Monoclinic Nb2V4N3 from first principles

This crystal was built from Ta2N (P-31m) by replacing Ta by Nb, then replacing 66.7% of the Nb by V in an ordered pattern.

How was it computed?
We optimised the atoms and lattice with plane-wave r2SCAN in our DFT code, keeping the symmetry. For comparison we relaxed it with the hybrid HSE06 (our DFT code) and PBEsol (our DFT code).

Computing times, on virtual CPUs of a shared AMD EPYC server
Method | k-points | One run
r2SCAN (our DFT code) | 7×7×6 | 77 s on 1 CPU
r2SCAN (VASP) | 7×7×6 | not given
PBEsol (our DFT code) | 7×7×6 | 53 s on 1 CPU
r2SCAN+rVV10 (VASP) | 7×7×6 | not given
HSE06 (our DFT code) | 7×7×6 | 2 min on 4 CPUs
PBEsol+DMFT (w2dynamics) | 8×8×8 | not given
One run is the wall time to compute the 9-atom cell from scratch, at fixed geometry with those k-points, plus any analysis of its bands, orbitals and charges, which differs between methods. DMFT's k-points and times are for primitive cells, which can have fewer atoms, and one run covers its bands and all the iterations of its loop.

HSE06 tends to make a metal's bands too wide and its moments too large, so a GGA is often nearer to measurement. The density of states is a broadened average over interpolated bands, and can be 20% or more from the value at the Fermi level itself.

Where are the atoms?
{"space_group": "C2 (No. 5)", "abc_angstrom": [5.009, 8.74, 4.703], "angles": [90, 92.15, 90], "sites": [["N", "2a", 0, 0.9889, 0], ["N", "2b", 0, 0.3403, 0.5], ["N", "2b", 0, 0.6693, 0.5], ["V", "4c", 0.1656, 0.4982, 0.7474], ["Nb", "4c", 0.1764, 0.1673, 0.7604], ["V", "4c", 0.3306, 0.3353, 0.25]]}

What does the calculation predict?
Formation energy (eV/atom): r2SCAN gives −1.019, HSE06 gives −1.010, PBEsol gives −1.047
Volume per atom (Å³): r2SCAN gives 11.43, HSE06 gives 11.18, PBEsol gives 11.23
Bulk modulus (GPa): HSE06 gives 294, PBEsol gives 278
Density of states within 0.4 eV of E_F (states/eV per atom): r2SCAN gives 0.56, HSE06 gives 0.38, PBEsol gives 0.59
Shear modulus (GPa): HSE06 gives 140, PBEsol gives 141
Debye temperature from elasticity (K): HSE06 gives 659, PBEsol gives 661

It has no band gap in r2SCAN, and the states at the Fermi level are mainly V d. It has none in HSE06 either. Dynamical mean-field theory (PBEsol+DMFT in w2dynamics; U = 3.1 eV and J = 0.48 eV on Nb d; U = 5.8 eV and J = 0.64 eV on V d; a static U of 6 eV on N p) describes the paramagnet at 600 K. Such results depend on U and J, and some true Mott insulators stay metals. The paramagnet is a Fermi liquid. It has a mass enhancement of 1.3 and no large unscreened d moment.

What is known of its stability?
At 0 K, r2SCAN finds no imaginary vibration at the zone centre. Its r2SCAN energy of mixing from Nb2N and V2N in the P-31m structure is +63 meV/atom.